Relaxed structures from a DFT study of interstitial Na in Si2CN4 (Aea2)

They can include metastable forms and reference structures, such as a clean host or a free molecule. Learned potentials proposed many of the starting structures, and made any amorphous part.

A periodic cell (C12N48NaSi24, charge +1), relaxed in DD-RSH-CAM:
85
Lattice="10.9346 0 0 5.4673 -6.963 -7.2743 5.4673 6.963 -7.2743" pbc="T T T"
C 10.916 -0.005 -14.35
C 16.372 0.024 -14.341
N 13.809 -1.19 -11.93
N 19.343 -1.158 -11.904
C 19.143 0.017 -11.922
N 18.947 1.191 -11.907
C 13.664 -0.002 -11.847
N 13.5 1.175 -11.836
Si 7.669 -4.127 -9.703
Si 13.14 -4.15 -9.673
Si 10.404 -2.815 -9.684
Si 15.872 -2.818 -9.684
Si 11.466 2.81 -9.68
Si 16.931 2.807 -9.692
Si 8.731 4.125 -9.694
Si 14.201 4.154 -9.68
N 10.73 -1.176 -9.456
N 16.228 -1.184 -9.484
C 10.924 0 -9.472
C 16.411 -0.006 -9.496
N 16.591 1.171 -9.473
N 11.117 1.176 -9.45
N 11.634 -3.758 -8.925
N 17.103 -3.771 -8.928
N 8.904 -3.225 -8.922
N 14.369 -3.195 -8.926
N 7.501 3.195 -8.922
N 12.966 3.212 -8.929
N 10.233 3.764 -8.928
N 15.705 3.75 -8.929
Si 5.991 -4.136 -7.259
Si 11.484 -4.125 -7.258
Si 8.728 -2.841 -7.256
Si 14.205 -2.789 -7.262
Si 7.664 2.771 -7.262
Si 13.135 2.833 -7.263
Si 15.873 4.119 -7.266
Si 10.391 4.157 -7.265
C 8.203 -0.029 -7.052
C 13.671 0.025 -7.056
N 5.4 5.758 -7.062
N 10.542 5.842 -7.056
Na 7.945 6.095 -7.063
N 5.625 -5.792 -7.046
N 11.198 -5.792 -7.037
N 8.348 -1.211 -7.031
N 13.891 -1.146 -7.05
N 8.056 1.157 -7.029
N 13.452 1.196 -7.021
N 7.507 -3.811 -6.498
N 12.974 -3.727 -6.5
N 10.23 -3.222 -6.497
N 15.707 -3.197 -6.5
N 6.167 3.181 -6.501
N 11.634 3.257 -6.505
N 8.865 3.785 -6.512
N 14.369 3.78 -6.507
Si 7.669 -4.138 -4.815
Si 13.134 -4.135 -4.84
Si 4.939 -2.812 -4.832
Si 10.404 -2.804 -4.835
Si 5.99 2.805 -4.827
Si 11.469 2.83 -4.846
Si 8.728 4.115 -4.815
Si 14.206 4.165 -4.838
C 10.936 0.014 -4.663
N 5.289 -1.182 -4.596
N 10.745 -1.163 -4.635
C 5.465 -0.003 -4.621
N 5.637 1.176 -4.597
N 11.131 1.19 -4.649
N 6.16 -3.769 -4.076
N 11.634 -3.747 -4.077
N 3.432 -3.197 -4.08
N 8.898 -3.192 -4.076
N 7.498 3.189 -4.07
N 12.966 3.228 -4.086
N 4.771 3.768 -4.079
N 10.233 3.757 -4.078
C 2.724 -0.005 -2.282
N 2.549 1.168 -2.273
N 8.406 -1.173 -2.159
C 8.213 0.004 -2.194
N 8.024 1.18 -2.179
N 2.88 -1.19 -2.145

A periodic cell (C12N48NaSi24, net moment 1 μB), relaxed in DD-RSH-CAM:
85
Lattice="10.9346 0 0 5.4673 -6.963 -7.2743 5.4673 6.963 -7.2743" pbc="T T T"
C 10.923 -0.007 -14.338
Na 16.373 0.018 -12.165
N 13.894 -1.169 -11.862
N 19.356 -1.18 -11.893
C 13.626 -0.006 -11.903
C 19.148 -0.008 -11.905
N 13.444 1.17 -11.894
N 18.86 1.151 -11.865
Si 7.664 -4.155 -9.69
Si 13.124 -4.154 -9.691
Si 10.402 -2.833 -9.685
Si 15.857 -2.844 -9.685
Si 11.443 2.818 -9.684
Si 16.92 2.833 -9.687
Si 8.72 4.141 -9.691
Si 14.179 4.144 -9.689
N 10.74 -1.186 -9.484
N 16.234 -1.188 -9.501
C 10.921 -0.007 -9.496
C 16.388 -0.006 -9.47
N 11.102 1.172 -9.475
N 16.541 1.176 -9.513
N 11.624 -3.782 -8.936
N 17.091 -3.771 -8.93
N 8.891 -3.21 -8.934
N 14.353 -3.202 -8.932
N 7.49 3.189 -8.935
N 12.954 3.195 -8.935
N 10.221 3.771 -8.936
N 15.687 3.757 -8.931
Si 5.984 -4.154 -7.262
Si 11.437 -4.225 -7.267
Si 8.728 -2.828 -7.265
Si 14.176 -2.824 -7.261
Si 7.668 2.812 -7.264
Si 13.115 2.816 -7.265
Si 15.861 4.139 -7.263
Si 10.406 4.215 -7.266
N 8.369 -1.187 -7.056
C 8.186 -0.01 -7.073
C 13.657 -0.002 -7.07
N 7.995 1.167 -7.055
N 13.471 1.175 -7.056
N 5.636 -5.792 -7.036
N 13.85 -1.179 -7.048
N 16.21 5.778 -7.044
N 11.098 -5.817 -6.912
N 10.738 5.809 -6.906
N 7.487 -3.765 -6.506
N 12.952 -3.771 -6.51
N 10.229 -3.206 -6.514
N 15.687 -3.209 -6.509
N 6.157 3.193 -6.51
N 11.615 3.197 -6.514
N 8.891 3.758 -6.51
N 14.358 3.753 -6.507
Si 10.385 -2.816 -4.854
Si 11.458 2.812 -4.853
Si 8.724 4.134 -4.85
Si 7.646 -4.138 -4.839
Si 13.116 -4.148 -4.85
Si 4.915 -2.821 -4.841
Si 5.994 2.805 -4.842
Si 14.2 4.126 -4.84
N 5.244 -1.181 -4.623
N 10.721 -1.176 -4.622
C 5.455 -0.008 -4.64
C 10.922 -0.001 -4.64
N 5.666 1.165 -4.624
N 11.121 1.173 -4.614
N 6.147 -3.76 -4.082
N 11.611 -3.767 -4.085
N 3.416 -3.226 -4.084
N 8.887 -3.216 -4.081
N 7.493 3.207 -4.085
N 12.955 3.21 -4.08
N 4.762 3.742 -4.081
N 10.23 3.762 -4.084
N 2.866 -1.191 -2.219
N 8.368 -1.184 -2.199
C 2.711 -0.009 -2.232
C 8.198 -0.004 -2.227
N 2.537 1.17 -2.213
N 8.045 1.178 -2.221
C 5.458 -0.007 -0.167

A periodic cell (C12N48NaSi24, charge -1), relaxed in DD-RSH-CAM:
85
Lattice="10.9346 0 0 5.4673 -6.963 -7.2743 5.4673 6.963 -7.2743" pbc="T T T"
C 16.431 -0.019 -14.355
C 10.916 -0.011 -14.337
Na 13.871 0.164 -13.782
N 19.322 -1.196 -11.877
C 19.12 -0.023 -11.88
N 18.902 1.151 -11.861
N 13.584 -1.116 -11.762
N 13.308 1.135 -11.78
C 12.982 -0.037 -11.301
C 11.763 -0.09 -10.195
N 11.292 -1.256 -9.891
Si 13.119 -4.169 -9.66
Si 10.537 -2.688 -9.73
N 11.339 1.037 -9.704
Si 11.48 2.673 -9.715
Si 14.161 4.113 -9.651
Si 7.721 -4.082 -9.643
Si 15.854 -2.802 -9.646
Si 16.918 2.824 -9.642
Si 8.747 4.116 -9.648
N 16.183 -1.165 -9.373
C 16.394 0.007 -9.42
N 16.615 1.178 -9.414
N 11.622 -3.791 -8.893
N 17.122 -3.738 -8.9
N 14.365 -3.239 -8.894
N 8.95 -3.093 -8.921
N 7.475 3.244 -8.88
N 12.941 3.195 -8.875
N 10.214 3.638 -8.885
N 15.677 3.751 -8.891
Si 6.023 -4.137 -7.234
Si 11.446 -4.139 -7.241
Si 14.182 -2.851 -7.236
Si 8.745 -2.779 -7.237
Si 13.095 2.783 -7.228
Si 7.668 2.863 -7.207
Si 10.38 4.097 -7.238
Si 15.827 4.124 -7.225
N 5.769 -5.82 -7.061
N 10.774 5.766 -7.103
N 11.039 -5.789 -7.002
N 13.826 -1.213 -7.016
N 8.387 -1.14 -6.97
C 8.224 0.043 -7.015
C 13.625 -0.037 -7.031
N 13.437 1.14 -6.989
N 8.048 1.223 -7.006
N 16.123 5.791 -7.032
N 7.536 -3.791 -6.477
N 12.954 -3.797 -6.47
N 10.241 -3.18 -6.466
N 15.688 -3.244 -6.479
N 6.149 3.22 -6.472
N 14.329 3.73 -6.474
N 11.597 3.181 -6.444
N 8.854 3.87 -6.446
Si 7.626 -4.209 -4.757
Si 13.114 -4.166 -4.798
Si 4.902 -2.814 -4.814
Si 10.379 -2.821 -4.789
Si 5.989 2.804 -4.806
Si 11.402 2.841 -4.771
Si 14.184 4.113 -4.805
N 5.098 -1.148 -4.667
C 5.393 0.004 -4.671
Si 8.613 4.3 -4.73
N 10.719 -1.169 -4.567
C 10.879 0.015 -4.569
N 5.675 1.157 -4.639
N 11.042 1.198 -4.521
N 7.5 3.13 -4.057
N 4.722 3.681 -4.062
N 11.617 -3.764 -4.038
N 6.157 -3.639 -4.048
N 3.402 -3.215 -4.046
N 8.89 -3.234 -4.039
N 12.933 3.202 -4.037
N 10.193 3.844 -4.047
N 2.999 -1.154 -2.151
N 8.377 -1.198 -2.172
C 2.812 0.028 -2.187
C 8.186 -0.023 -2.173
N 2.629 1.212 -2.115
N 7.997 1.153 -2.123

A periodic cell (C12N48NaSi24, net moment 1 μB), relaxed in HSE06:
85
Lattice="10.9346 0 0 5.4673 -6.963 -7.2743 5.4673 6.963 -7.2743" pbc="T T T"
C 10.921 -0.003 -14.31
C 16.448 -0.004 -14.308
N 13.801 -1.202 -11.898
N 19.302 -1.2 -11.886
C 13.681 -0.008 -11.872
C 19.15 -0.01 -11.903
N 13.564 1.186 -11.916
N 18.998 1.18 -11.877
Si 7.7 -4.226 -9.705
Si 13.152 -4.153 -9.695
Si 10.409 -2.831 -9.705
Si 15.899 -2.825 -9.696
Si 11.463 2.812 -9.696
Si 16.953 2.818 -9.704
Si 14.208 4.139 -9.699
Si 8.726 4.218 -9.704
N 10.794 -1.201 -9.458
C 10.948 -0.012 -9.477
C 16.416 -0.002 -9.474
N 16.573 1.186 -9.455
N 16.252 -1.19 -9.445
N 11.11 1.176 -9.45
N 11.636 -3.793 -8.953
N 17.109 -3.798 -8.957
N 8.896 -3.183 -8.965
N 14.373 -3.18 -8.958
N 7.53 3.176 -8.961
N 12.989 3.167 -8.956
N 10.251 3.785 -8.955
N 15.723 3.778 -8.951
Na 8.237 -6.939 -7.28
Si 6.017 -4.141 -7.287
Si 11.485 -4.134 -7.278
Si 8.746 -2.821 -7.296
Si 14.213 -2.828 -7.28
Si 7.683 2.811 -7.293
Si 13.144 2.802 -7.279
Si 10.412 4.134 -7.287
Si 15.873 4.128 -7.276
N 5.724 -5.795 -6.99
N 11.131 -5.778 -7.018
N 8.39 -1.191 -7.027
N 13.865 -1.197 -7.02
C 8.217 -0.004 -7.05
C 13.681 -0.013 -7.044
N 8.044 1.182 -7.02
N 13.496 1.171 -7.025
N 10.734 5.784 -6.991
N 16.207 5.777 -7.021
N 7.533 -3.789 -6.526
N 12.995 -3.79 -6.521
N 10.254 -3.188 -6.524
N 15.723 -3.202 -6.524
N 6.175 3.185 -6.53
N 11.634 3.184 -6.529
N 8.895 3.785 -6.53
N 14.364 3.768 -6.531
Si 6.002 2.808 -4.857
Si 11.473 2.816 -4.852
Si 14.199 4.126 -4.852
Si 7.685 -4.131 -4.848
Si 13.162 -4.146 -4.841
Si 4.954 -2.824 -4.848
Si 10.425 -2.814 -4.849
Si 8.74 4.116 -4.849
N 5.38 -1.204 -4.626
N 10.794 -1.187 -4.603
C 5.498 -0.012 -4.641
C 10.93 0.004 -4.635
N 5.64 1.179 -4.617
N 11.044 1.197 -4.626
N 6.17 -3.807 -4.101
N 11.637 -3.793 -4.108
N 3.44 -3.17 -4.107
N 8.905 -3.177 -4.102
N 7.52 3.163 -4.099
N 12.986 3.159 -4.107
N 4.786 3.777 -4.107
N 10.255 3.796 -4.102
C 2.744 -0.007 -2.591
N 8.359 -1.197 -2.166
C 8.212 -0.007 -2.192
N 8.063 1.182 -2.16
N 2.593 1.151 -2.055
N 2.914 -1.157 -2.045

A periodic cell (C12N48NaSi24, charge +1), relaxed in DD-RSH-CAM:
85
Lattice="10.9346 0 0 5.4673 -6.963 -7.2743 5.4673 6.963 -7.2743" pbc="T T T"
C 16.394 0.006 -14.41
C 10.947 -0.004 -14.319
N 13.827 -1.17 -11.898
N 19.393 -1.171 -11.889
C 13.646 0.005 -11.926
C 19.105 -0.022 -11.918
Na 16.14 0.863 -11.907
N 18.746 1.125 -11.906
N 13.594 1.204 -11.912
Si 7.672 -4.157 -9.685
Si 13.142 -4.148 -9.681
Si 10.403 -2.83 -9.689
Si 15.873 -2.828 -9.666
Si 11.47 2.798 -9.687
Si 16.927 2.849 -9.663
Si 8.734 4.133 -9.693
Si 14.19 4.157 -9.676
N 10.745 -1.192 -9.48
C 10.943 -0.018 -9.496
N 11.144 1.157 -9.479
N 16.546 1.188 -9.505
N 16.231 -1.176 -9.415
C 16.398 0.001 -9.424
N 11.635 -3.768 -8.929
N 17.101 -3.775 -8.925
N 8.902 -3.213 -8.927
N 14.365 -3.192 -8.926
N 7.498 3.204 -8.925
N 12.97 3.194 -8.928
N 10.231 3.736 -8.934
N 15.698 3.777 -8.92
Si 5.997 -4.152 -7.255
Si 11.462 -4.123 -7.269
Si 8.729 -2.809 -7.266
Si 14.197 -2.813 -7.256
Si 7.673 2.819 -7.257
Si 13.139 2.816 -7.259
Si 10.405 4.127 -7.278
Si 15.875 4.149 -7.249
C 8.212 0.006 -7.069
N 8.026 1.184 -7.057
N 10.748 5.796 -7.123
N 5.674 -5.791 -7.01
N 11.083 -5.772 -7
N 8.394 -1.171 -7.045
N 13.852 -1.178 -7.027
C 13.657 -0.001 -7.049
N 13.462 1.175 -7.032
N 5.289 5.784 -7.029
N 7.502 -3.752 -6.505
N 12.965 -3.767 -6.503
N 10.233 -3.193 -6.496
N 15.699 -3.208 -6.503
N 6.169 3.193 -6.501
N 11.638 3.222 -6.498
N 8.904 3.774 -6.503
N 14.37 3.758 -6.5
Si 13.128 -4.153 -4.84
Si 7.674 -4.118 -4.841
Si 4.936 -2.834 -4.837
Si 10.401 -2.774 -4.836
Si 6.002 2.791 -4.836
Si 11.46 2.841 -4.832
Si 8.722 4.135 -4.834
Si 14.213 4.125 -4.834
N 5.252 -1.196 -4.596
N 10.785 -1.156 -4.604
C 5.47 -0.024 -4.631
C 10.935 0.029 -4.627
N 5.688 1.147 -4.624
N 11.086 1.21 -4.607
N 6.17 -3.783 -4.081
N 11.602 -3.788 -4.085
N 3.434 -3.251 -4.078
N 8.902 -3.18 -4.075
N 7.505 3.193 -4.076
N 12.963 3.217 -4.074
N 4.771 3.731 -4.076
N 10.239 3.811 -4.075
N 2.931 -1.189 -2.222
N 8.373 -1.174 -2.174
C 2.736 -0.013 -2.238
C 8.199 0.004 -2.197
N 2.543 1.163 -2.212
N 8.02 1.182 -2.172
